Crystal record: PbGe2S3 (P-3m1)

This crystal was modelled from PbGe2Te3 (P-3m1; itself made from PbSn2Se3 by substitution) by replacing Te by S.

Structure relaxed by PBE in the program Quantum ESPRESSO. Also run on that structure: the hybrid PBE0 (PySCF). Relaxed separately: the machine-learned potential PET-MAD-S 1.6 and r2SCAN (VASP).

Computing times, on virtual CPUs of a shared server
Method | k-points | One run
PBE (Quantum ESPRESSO) | 7×7×3 | 2.5 min on 1 CPU
r2SCAN (VASP) | 7×7×3 | not given
PBE0 (PySCF) | 4×4×2 | not given
PET-MAD-S 1.6 | n/a | under 1 s on 1 CPU
One run is the wall time to compute the 6-atom cell from scratch, at fixed geometry with those k-points, plus any analysis of its bands, orbitals and charges, which differs between methods.

A machine-learned potential finds that this structure, once disturbed, distorts and gains at least 25 meV per atom. Spin-orbit coupling is left out of the properties listed below, though the crystal holds Pb. The formation energy's elemental references include the S8 molecule.

The crystal is trigonal (P-3m1). Its primitive cell in POSCAR format:
PbGe2S3
1.0
-3.9641 0 0
1.982 -3.433 0
0 0 9.8178
Ge S Pb
2 3 1
Direct
0.3333 0.6667 0.6549
0.6667 0.3333 0.3451
0.3333 0.6667 0.1913
0.6667 0.3333 0.8087
0 0 0.5
0 0 0

Ge has 6 S at 2.74 to 2.75 Å; Pb has 6 S at 2.96 Å.

Property | Method and value
Band gap (eV) | PBE gives 0.02, PBE0 gives 1.02, r2SCAN gives 0.09
Formation energy (eV/atom) | PBE gives −0.304, PET-MAD-S 1.6 gives −0.327, r2SCAN gives −0.305
Volume per atom (Å³) | PBE gives 22.27, PET-MAD-S 1.6 gives 22.22, r2SCAN gives 21.78
Bulk modulus (GPa) | PBE gives 59, PET-MAD-S 1.6 gives 61
Shear modulus (GPa) | PBE gives 41, PET-MAD-S 1.6 gives 36
Debye temperature from elasticity (K) | PBE gives 316, PET-MAD-S 1.6 gives 300

The PBE gap is so narrow that the bands may be crossed or inverted.

The polar vibrations of monochalcogenides of Ge, Sn or Pb are sensitive to the pseudopotential, the basis and, with a narrow gap or none, the k-mesh. Under one functional, two programs can differ on them by tens of cm⁻¹, and even on whether the cell is stable, so a difference between methods needn't come from the functional. At 0 K, PBE finds it unstable, with imaginary vibration at the zone centre (down to 103i cm⁻¹).